Relaxed structures: Sr3Ca3SnS8

In Sr3Ca3SnS8, one Ca atom in 6 was replaced by Sc or Sb. All runs used one cell of 30 atoms, in which the atoms and the lattice relaxed.

Sr3Ca3SnS8 (R-3m), relaxed in PBEsol (our DFT code):
{"group": "R-3m", "cell": {"a": 8.092, "c": 20.27}, "sites": [["Ca", "9e", 0, 0.5, 0], ["S", "6c", 0, 0, 0.2545], ["S", "18h", 0.026, 0.513, 0.7389], ["Sn", "3a", 0, 0, 0], ["Sr", "9d", 0, 0.5, 0.5]]}

Sr3Ca3SnS8 (R-3m), relaxed in r2SCAN+SOC (our DFT code):
{"group": "R-3m", "cell": {"a": 8.172, "c": 20.485}, "sites": [["Ca", "9e", 0, 0.5, 0], ["S", "6c", 0, 0, 0.2545], ["S", "18h", 0.0278, 0.5139, 0.7385], ["Sn", "3a", 0, 0, 0], ["Sr", "9d", 0, 0.5, 0.5]]}

Sr3Ca3SnS8 (R-3m), relaxed in HSE06 (our DFT code):
{"group": "R-3m", "cell": {"a": 8.171, "c": 20.469}, "sites": [["Ca", "9e", 0, 0.5, 0], ["S", "6c", 0, 0, 0.2543], ["S", "18h", 0.0297, 0.5148, 0.7383], ["Sn", "3a", 0, 0, 0], ["Sr", "9d", 0, 0.5, 0.5]]}

Sr3Ca3SnS8 (R-3m), relaxed in rev-vdW-DF2 (CP2K):
{"group": "R-3m", "cell": {"a": 8.189, "c": 20.506}, "sites": [["Ca", "9e", 0, 0.5, 0], ["S", "6c", 0, 0, 0.2546], ["S", "18h", 0.0227, 0.5114, 0.7395], ["Sn", "3a", 0, 0, 0], ["Sr", "9d", 0, 0.5, 0.5]]}

Sc substituting for Ca in Sr3Ca3SnS8 (R-3m), 1 in 6, relaxed in r2SCAN (our DFT code):
{"group": "C2/m", "cell": {"a": 14.101, "b": 8.072, "c": 14.388, "beta": 109.02}, "sites": [["Ca", "2b", 0, 0.5, 0], ["Ca", "4e", 0.25, 0.25, 0], ["Ca", "4f", 0.25, 0.25, 0.5], ["S", "4i", 0.1172, 0, 0.8919], ["S", "4i", 0.1215, 0.5, 0.3886], ["S", "4i", 0.1219, 0, 0.3879], ["S", "4i", 0.1282, 0.5, 0.8798], ["S", "8j", 0.1113, 0.2447, 0.6064], ["S", "8j", 0.114, 0.2304, 0.1102], ["Sc", "2c", 0, 0, 0.5], ["Sn", "2a", 0, 0, 0], ["Sn", "2d", 0, 0.5, 0.5], ["Sr", "4i", 0.2484, 0.5, 0.746], ["Sr", "8j", 0, 0.2503, 0.2504]]}

Sc substituting for Ca in Sr3Ca3SnS8 (R-3m), 1 in 6, relaxed in PBEsol (our DFT code):
{"group": "C2/m", "cell": {"a": 13.951, "b": 7.981, "c": 14.234, "beta": 108.98}, "sites": [["Ca", "2b", 0, 0.5, 0], ["Ca", "4e", 0.25, 0.25, 0], ["Ca", "4f", 0.25, 0.25, 0.5], ["S", "4i", 0.1188, 0, 0.8909], ["S", "4i", 0.1212, 0.5, 0.3888], ["S", "4i", 0.1218, 0, 0.388], ["S", "4i", 0.1281, 0.5, 0.8795], ["S", "8j", 0.111, 0.2449, 0.6062], ["S", "8j", 0.1153, 0.2329, 0.1112], ["Sc", "2c", 0, 0, 0.5], ["Sn", "2a", 0, 0, 0], ["Sn", "2d", 0, 0.5, 0.5], ["Sr", "4i", 0.2486, 0.5, 0.7464], ["Sr", "8j", 0.0002, 0.25, 0.7502]]}

Sc substituting for Ca in Sr3Ca3SnS8 (R-3m), 1 in 6, relaxed in r2SCAN+SOC (our DFT code):
{"group": "C2/m", "cell": {"a": 14.097, "b": 8.073, "c": 14.383, "beta": 109.03}, "sites": [["Ca", "2b", 0, 0.5, 0], ["Ca", "4e", 0.25, 0.25, 0], ["Ca", "4f", 0.25, 0.25, 0.5], ["S", "4i", 0.1169, 0, 0.8921], ["S", "4i", 0.1218, 0.5, 0.3883], ["S", "4i", 0.1219, 0, 0.3879], ["S", "4i", 0.1282, 0.5, 0.8799], ["S", "8j", 0.1115, 0.2441, 0.6067], ["S", "8j", 0.1137, 0.2297, 0.11], ["Sc", "2c", 0, 0, 0.5], ["Sn", "2a", 0, 0, 0], ["Sn", "2d", 0, 0.5, 0.5], ["Sr", "4i", 0.2481, 0.5, 0.7456], ["Sr", "8j", 0.0001, 0.2504, 0.2507]]}

Sc substituting for Ca in Sr3Ca3SnS8 (R-3m), 1 in 6, relaxed in HSE06 (our DFT code):
{"group": "C2/m", "cell": {"a": 14.095, "b": 8.063, "c": 14.373, "beta": 109.03}, "sites": [["Ca", "2b", 0, 0.5, 0], ["Ca", "4e", 0.25, 0.25, 0], ["Ca", "4f", 0.25, 0.25, 0.5], ["S", "4i", 0.116, 0, 0.8926], ["S", "4i", 0.1215, 0.5, 0.3886], ["S", "4i", 0.1216, 0, 0.3877], ["S", "4i", 0.1282, 0.5, 0.8794], ["S", "8j", 0.1108, 0.2444, 0.606], ["S", "8j", 0.113, 0.2283, 0.1095], ["Sc", "2c", 0, 0, 0.5], ["Sn", "2a", 0, 0, 0], ["Sn", "2d", 0, 0.5, 0.5], ["Sr", "4i", 0.2483, 0.5, 0.7458], ["Sr", "8j", 0.0002, 0.2504, 0.2509]]}

Sc substituting for Ca in Sr3Ca3SnS8 (R-3m), 1 in 6, relaxed in rev-vdW-DF2 (CP2K):
{"group": "C2/m", "cell": {"a": 14.114, "b": 8.086, "c": 14.389, "beta": 109.04}, "sites": [["Ca", "2b", 0, 0.5, 0], ["Ca", "4e", 0.25, 0.25, 0], ["Ca", "4f", 0.25, 0.25, 0.5], ["S", "4i", 0.1191, 0, 0.8903], ["S", "4i", 0.1219, 0, 0.3881], ["S", "4i", 0.1239, 0.5, 0.3869], ["S", "4i", 0.1281, 0.5, 0.8798], ["S", "8j", 0.1131, 0.2395, 0.6079], ["S", "8j", 0.1158, 0.2339, 0.1118], ["Sc", "2c", 0, 0, 0.5], ["Sn", "2a", 0, 0, 0], ["Sn", "2d", 0, 0.5, 0.5], ["Sr", "4i", 0.2481, 0.5, 0.7457], ["Sr", "8j", 0.0001, 0.2503, 0.2507]]}

Sb substituting for Ca in Sr3Ca3SnS8 (R-3m), 1 in 6, relaxed in r2SCAN (our DFT code):
{"group": "C2/m", "cell": {"a": 14.171, "b": 8.134, "c": 14.45, "beta": 109.01}, "sites": [["Ca", "2b", 0, 0.5, 0], ["Ca", "4e", 0.25, 0.25, 0], ["Ca", "4f", 0.25, 0.25, 0.5], ["S", "4i", 0.1168, 0, 0.8917], ["S", "4i", 0.1207, 0.5, 0.3895], ["S", "4i", 0.1252, 0, 0.384], ["S", "4i", 0.1279, 0.5, 0.8813], ["S", "8j", 0.1131, 0.2305, 0.109], ["S", "8j", 0.1165, 0.2554, 0.6114], ["Sb", "2c", 0, 0, 0.5], ["Sn", "2a", 0, 0, 0], ["Sn", "2d", 0, 0.5, 0.5], ["Sr", "4i", 0.2493, 0, 0.2485], ["Sr", "8j", 0.0002, 0.2514, 0.7506]]}

Sb substituting for Ca in Sr3Ca3SnS8 (R-3m), 1 in 6, relaxed in PBEsol (our DFT code):
{"group": "C2/m", "cell": {"a": 14.022, "b": 8.048, "c": 14.297, "beta": 108.99}, "sites": [["Ca", "2b", 0, 0.5, 0], ["Ca", "4e", 0.25, 0.25, 0], ["Ca", "4f", 0.25, 0.25, 0.5], ["S", "4i", 0.1182, 0, 0.8907], ["S", "4i", 0.1205, 0.5, 0.3898], ["S", "4i", 0.1253, 0, 0.3839], ["S", "4i", 0.1278, 0.5, 0.8812], ["S", "8j", 0.1143, 0.233, 0.1099], ["S", "8j", 0.1164, 0.2565, 0.6113], ["Sb", "2c", 0, 0, 0.5], ["Sn", "2a", 0, 0, 0], ["Sn", "2d", 0, 0.5, 0.5], ["Sr", "4i", 0.2489, 0, 0.2478], ["Sr", "8j", 0.0003, 0.2512, 0.7512]]}

Sb substituting for Ca in Sr3Ca3SnS8 (R-3m), 1 in 6, relaxed in r2SCAN+SOC (our DFT code):
{"group": "C2/m", "cell": {"a": 14.17, "b": 8.134, "c": 14.448, "beta": 109.01}, "sites": [["Ca", "2b", 0, 0.5, 0], ["Ca", "4e", 0.25, 0.25, 0], ["Ca", "4f", 0.25, 0.25, 0.5], ["S", "4i", 0.1166, 0, 0.8918], ["S", "4i", 0.1209, 0.5, 0.3894], ["S", "4i", 0.1252, 0, 0.3839], ["S", "4i", 0.1279, 0.5, 0.8813], ["S", "8j", 0.113, 0.2302, 0.1088], ["S", "8j", 0.1167, 0.2552, 0.6115], ["Sb", "2c", 0, 0, 0.5], ["Sn", "2a", 0, 0, 0], ["Sn", "2d", 0, 0.5, 0.5], ["Sr", "4i", 0.2493, 0, 0.2486], ["Sr", "8j", 0.0002, 0.2515, 0.7504]]}

Sb substituting for Ca in Sr3Ca3SnS8 (R-3m), 1 in 6, relaxed in HSE06 (our DFT code):
{"group": "C2/m", "cell": {"a": 14.161, "b": 8.129, "c": 14.434, "beta": 109.02}, "sites": [["Ca", "2b", 0, 0.5, 0], ["Ca", "4e", 0.25, 0.25, 0], ["Ca", "4f", 0.25, 0.25, 0.5], ["S", "4i", 0.1154, 0, 0.8927], ["S", "4i", 0.1207, 0.5, 0.3896], ["S", "4i", 0.1244, 0, 0.3841], ["S", "4i", 0.1278, 0.5, 0.8809], ["S", "8j", 0.112, 0.228, 0.1081], ["S", "8j", 0.116, 0.2544, 0.6108], ["Sb", "2c", 0, 0, 0.5], ["Sn", "2a", 0, 0, 0], ["Sn", "2d", 0, 0.5, 0.5], ["Sr", "4i", 0.2495, 0, 0.2491], ["Sr", "8j", 0.0001, 0.2515, 0.75]]}

Sb substituting for Ca in Sr3Ca3SnS8 (R-3m), 1 in 6, relaxed in rev-vdW-DF2 (CP2K):
{"group": "C2/m", "cell": {"a": 14.202, "b": 8.166, "c": 14.47, "beta": 109.05}, "sites": [["Ca", "2b", 0, 0.5, 0], ["Ca", "4e", 0.25, 0.25, 0], ["Ca", "4f", 0.25, 0.25, 0.5], ["S", "4i", 0.1187, 0, 0.8901], ["S", "4i", 0.123, 0.5, 0.3881], ["S", "4i", 0.1264, 0, 0.383], ["S", "4i", 0.1276, 0.5, 0.8815], ["S", "8j", 0.1148, 0.2343, 0.1102], ["S", "8j", 0.1192, 0.2541, 0.6138], ["Sb", "2c", 0, 0, 0.5], ["Sn", "2a", 0, 0, 0], ["Sn", "2d", 0, 0.5, 0.5], ["Sr", "4i", 0.249, 0, 0.2474], ["Sr", "8j", 0.0001, 0.2515, 0.7506]]}
